Relaxed structures: HfNb5N6

The amount of O in HfNb5N6 was varied, by putting it in place of one N atom (site 3 of 3) in cells of 36 and 12 atoms. In each cell the atoms and the lattice relaxed.

HfNb5N6 (P-6m2), relaxed in r2SCAN (VASP):
{"group": "P-6m2", "cell": {"a": 2.991, "c": 16.701}, "sites": [["Hf", "1b", 0, 0, 0.5], ["N", "2i", "2/3", "1/3", 0.0834], ["N", "2i", "2/3", "1/3", 0.2498], ["N", "2i", "2/3", "1/3", 0.4145], ["Nb", "1c", "1/3", "2/3", 0], ["Nb", "2g", 0, 0, 0.1666], ["Nb", "2h", "1/3", "2/3", 0.3335]]}

HfNb5N6 (P-6m2), relaxed in PBE (Quantum ESPRESSO):
{"group": "P-6m2", "cell": {"a": 3.005, "c": 16.679}, "sites": [["Hf", "1b", 0, 0, 0.5], ["N", "2i", "2/3", "1/3", 0.0832], ["N", "2i", "2/3", "1/3", 0.2493], ["N", "2i", "2/3", "1/3", 0.4136], ["Nb", "1c", "1/3", "2/3", 0], ["Nb", "2g", 0, 0, 0.1663], ["Nb", "2h", "1/3", "2/3", 0.3329]]}

O substituting for N (site 3 of 3) in HfNb5N6 (P-6m2), 5.56% O, relaxed in r2SCAN (VASP):
{"group": "P31m", "cell": {"a": 5.175, "c": 16.763}, "sites": [["Hf", "3c", 0, 0.6633, 0.502], ["N", "1a", 0, 0, 0.0829], ["N", "1a", 0, 0, 0.2501], ["N", "1a", 0, 0, 0.586], ["N", "1a", 0, 0, 0.7507], ["N", "1a", 0, 0, 0.9166], ["N", "2b", "1/3", "2/3", 0.0828], ["N", "2b", "1/3", "2/3", 0.2489], ["N", "2b", "1/3", "2/3", 0.4137], ["N", "2b", "1/3", "2/3", 0.5866], ["N", "2b", "1/3", "2/3", 0.7507], ["N", "2b", "1/3", "2/3", 0.9166], ["Nb", "3c", 0, 0.333, 0.6675], ["Nb", "3c", 0, 0.3334, 0.9996], ["Nb", "3c", 0, 0.3397, 0.3316], ["Nb", "3c", 0, 0.6667, 0.8336], ["Nb", "3c", 0, 0.6671, 0.1657], ["O", "1a", 0, 0, 0.4154]]}

O substituting for N (site 3 of 3) in HfNb5N6 (P-6m2), 5.56% O, relaxed in PBEsol (VASP):
{"group": "P31m", "cell": {"a": 5.153, "c": 16.552}, "sites": [["Hf", "3c", 0, 0.3367, 0.4982], ["N", "1a", 0, 0, 0.0832], ["N", "1a", 0, 0, 0.249], ["N", "1a", 0, 0, 0.4137], ["N", "1a", 0, 0, 0.7502], ["N", "1a", 0, 0, 0.9172], ["N", "2b", "1/3", "2/3", 0.0832], ["N", "2b", "1/3", "2/3", 0.2489], ["N", "2b", "1/3", "2/3", 0.413], ["N", "2b", "1/3", "2/3", 0.5867], ["N", "2b", "1/3", "2/3", 0.7516], ["N", "2b", "1/3", "2/3", 0.9173], ["Nb", "3c", 0, 0.3329, 0.8344], ["Nb", "3c", 0, 0.3333, 0.1662], ["Nb", "3c", 0, 0.6605, 0.6687], ["Nb", "3c", 0, 0.6666, 0.0003], ["Nb", "3c", 0, 0.667, 0.3322], ["O", "1a", 0, 0, 0.5853]]}

O substituting for N (site 3 of 3) in HfNb5N6 (P-6m2), 16.7% O, relaxed in r2SCAN (VASP):
12
Lattice="2.9818 0 0 -1.4909 2.5823 0 0 0 16.9208" pbc="T T T"
Nb 0 1.722 0.017
N 1.491 0.861 1.406
Nb 0 0 2.802
N 1.491 0.861 4.191
Nb 0 1.722 5.589
N 1.491 0.861 6.953
Hf 0 0 8.364
O 1.491 0.861 9.949
Nb 0 1.722 11.375
N 1.491 0.861 12.73
Nb 0 0 14.151
N 1.491 0.861 15.537

O substituting for N (site 3 of 3) in HfNb5N6 (P-6m2), 16.7% O, relaxed in PBEsol (VASP):
12
Lattice="2.9723 0 0 -1.4862 2.5741 0 0 0 16.6646" pbc="T T T"
Nb 0 1.716 0.016
N 1.486 0.858 1.384
Nb 0 0 2.759
N 1.486 0.858 4.127
Nb 0 1.716 5.504
N 1.486 0.858 6.851
Hf 0 0 8.242
O 1.486 0.858 9.792
Nb 0 1.716 11.203
N 1.486 0.858 12.54
Nb 0 0 13.935
N 1.486 0.858 15.301

O substituting for N (site 3 of 3) in HfNb5N6 (P-6m2), 16.7% O, relaxed in PBE (Quantum ESPRESSO):
12
Lattice="2.9983 0 0 -1.4991 2.5966 0 0 0 16.8932" pbc="T T T"
Nb 0 1.731 0.018
N 1.499 0.866 1.401
Nb 0 0 2.791
N 1.499 0.866 4.174
Nb 0 1.731 5.567
N 1.499 0.866 6.926
Hf 0 0 8.344
O 1.499 0.866 9.942
Nb 0 1.731 11.374
N 1.499 0.866 12.723
Nb 0 0 14.136
N 1.499 0.866 15.517
